Relaxed structures: IrNiCuAl

The outermost plane of Al on both faces of a (110) film of IrNiCuAl was replaced by Co, Ga or Pt. The film has 16 atoms in its cell. They relaxed, at the in-plane lattice that an earlier step gave it.

A (110) film of IrNiCuAl, about 8 Å thick, relaxed in PBEsol:
16
Lattice="5.8118 0 0 0 4.1096 0 0 0 19.1645" pbc="T T F"
Cu 4.342 0 6.298
Al 1.393 0 6.421
Ir 5.749 2.055 6.624
Ni 2.972 2.055 6.699
Ir 2.951 0 8.408
Ni 5.803 0 8.493
Cu 1.442 2.055 8.617
Al 4.407 2.055 8.708
Al 1.501 0 10.456
Cu 4.348 0 10.547
Ni 2.897 2.055 10.671
Ir 0.045 2.055 10.756
Ni 0.066 0 12.465
Ir 2.843 0 12.541
Al 4.299 2.055 12.743
Cu 1.436 2.055 12.866

A (110) film of IrNiCuAl, about 8 Å thick, relaxed in r2SCAN:
16
Lattice="5.8118 0 0 0 4.1096 0 0 0 19.1645" pbc="T T F"
Cu 4.332 0 6.291
Al 1.397 0 6.428
Ir 5.756 2.055 6.605
Ni 2.962 2.055 6.675
Ir 2.953 0 8.421
Ni 5.807 0 8.502
Cu 1.443 2.055 8.607
Al 4.409 2.055 8.686
Al 1.503 0 10.478
Cu 4.349 0 10.558
Ir 0.047 2.055 10.744
Ni 2.901 2.055 10.663
Ni 0.056 0 12.49
Ir 2.85 0 12.559
Al 4.303 2.055 12.737
Cu 1.426 2.055 12.874

A (110) film of IrNiCuAl, about 8 Å thick, with Co for the outermost Al, spin-polarized, relaxed in PBEsol:
16
Lattice="5.8118 0 0 0 4.1096 0 0 0 19.5685" pbc="T T F"
Cu 4.42 0 6.44
Co 1.291 0 6.69
Ni 2.987 2.055 6.933
Ir 5.775 2.055 6.882
Ir 2.948 0 8.513
Ni 5.785 0 8.652
Cu 1.45 2.055 8.888
Al 4.405 2.055 8.962
Al 1.499 0 10.607
Cu 4.356 0 10.681
Ni 2.879 2.055 10.917
Ir 0.042 2.055 11.055
Ni 0.081 0 12.635
Ir 2.869 0 12.686
Co 4.196 2.055 12.878
Cu 1.514 2.055 13.129

A (110) film of IrNiCuAl, about 8 Å thick, with Co for the outermost Al, spin-polarized, relaxed in r2SCAN:
16
Lattice="5.8118 0 0 0 4.1096 0 0 0 19.5685" pbc="T T F"
Cu 4.365 0 6.396
Co 1.364 0 6.679
Ni 2.998 2.055 6.91
Ir 5.701 2.055 6.853
Ir 2.993 0 8.557
Ni 5.772 0 8.643
Cu 1.447 2.055 8.826
Al 4.419 2.055 8.978
Al 1.513 0 10.591
Cu 4.353 0 10.743
Ni 2.866 2.055 10.926
Ir 0.087 2.055 11.011
Ni 0.092 0 12.658
Ir 2.795 0 12.715
Co 4.27 2.055 12.89
Cu 1.459 2.055 13.173

A (110) film of IrNiCuAl, about 8 Å thick, with Ga for the outermost Al, relaxed in PBEsol:
16
Lattice="5.8118 0 0 0 4.1096 0 0 0 19.5685" pbc="T T F"
Cu 4.346 0 6.515
Ga 1.408 0 6.572
Ir 5.759 2.055 6.83
Ni 2.948 2.055 6.898
Ir 2.944 0 8.61
Ni 5.809 0 8.683
Cu 1.442 2.055 8.843
Al 4.403 2.055 8.902
Al 1.497 0 10.666
Cu 4.348 0 10.726
Ni 2.904 2.055 10.885
Ir 0.038 2.055 10.958
Ni 0.042 0 12.671
Ir 2.853 0 12.738
Ga 4.314 2.055 12.997
Cu 1.44 2.055 13.054

A (110) film of IrNiCuAl, about 8 Å thick, with Ga for the outermost Al, relaxed in r2SCAN:
16
Lattice="5.8118 0 0 0 4.1096 0 0 0 19.5685" pbc="T T F"
Cu 4.336 0 6.505
Ga 1.414 0 6.568
Ir 5.764 2.055 6.814
Ni 2.94 2.055 6.875
Ir 2.946 0 8.621
Ni 0 0 8.688
Cu 1.444 2.055 8.834
Al 4.404 2.055 8.883
Al 1.498 0 10.685
Cu 4.35 0 10.734
Ir 0.04 2.055 10.948
Ni 2.906 2.055 10.881
Ni 0.034 0 12.694
Ir 2.858 0 12.755
Ga 4.32 2.055 13.001
Cu 1.43 2.055 13.064

A (110) film of IrNiCuAl, about 8 Å thick, with Pt for the outermost Al, relaxed in PBEsol:
16
Lattice="5.8118 0 0 0 4.1096 0 0 0 19.5685" pbc="T T F"
Cu 4.305 0 6.294
Pt 1.384 0 6.633
Ni 3.064 2.055 6.921
Ir 5.623 2.055 6.876
Ir 3.068 0 8.572
Ni 5.718 0 8.656
Cu 1.467 2.055 8.783
Al 4.43 2.055 9.04
Al 1.524 0 10.529
Cu 4.373 0 10.785
Ni 2.812 2.055 10.913
Ir 0.162 2.055 10.996
Ni 0.158 0 12.648
Ir 2.717 0 12.693
Pt 4.29 2.055 12.936
Cu 1.399 2.055 13.274

A (110) film of IrNiCuAl, about 8 Å thick, with Pt for the outermost Al, relaxed in r2SCAN:
16
Lattice="5.8118 0 0 0 4.1096 0 0 0 19.5685" pbc="T T F"
Cu 4.286 0 6.266
Pt 1.395 0 6.615
Ni 3.062 2.055 6.906
Ir 5.612 2.055 6.863
Ir 3.073 0 8.577
Ni 5.726 0 8.659
Cu 1.468 2.055 8.776
Al 4.437 2.055 9.031
Al 1.531 0 10.538
Cu 4.374 0 10.792
Ni 2.82 2.055 10.909
Ir 0.167 2.055 10.992
Ni 0.156 0 12.662
Ir 2.706 0 12.705
Pt 4.301 2.055 12.953
Cu 1.38 2.055 13.303
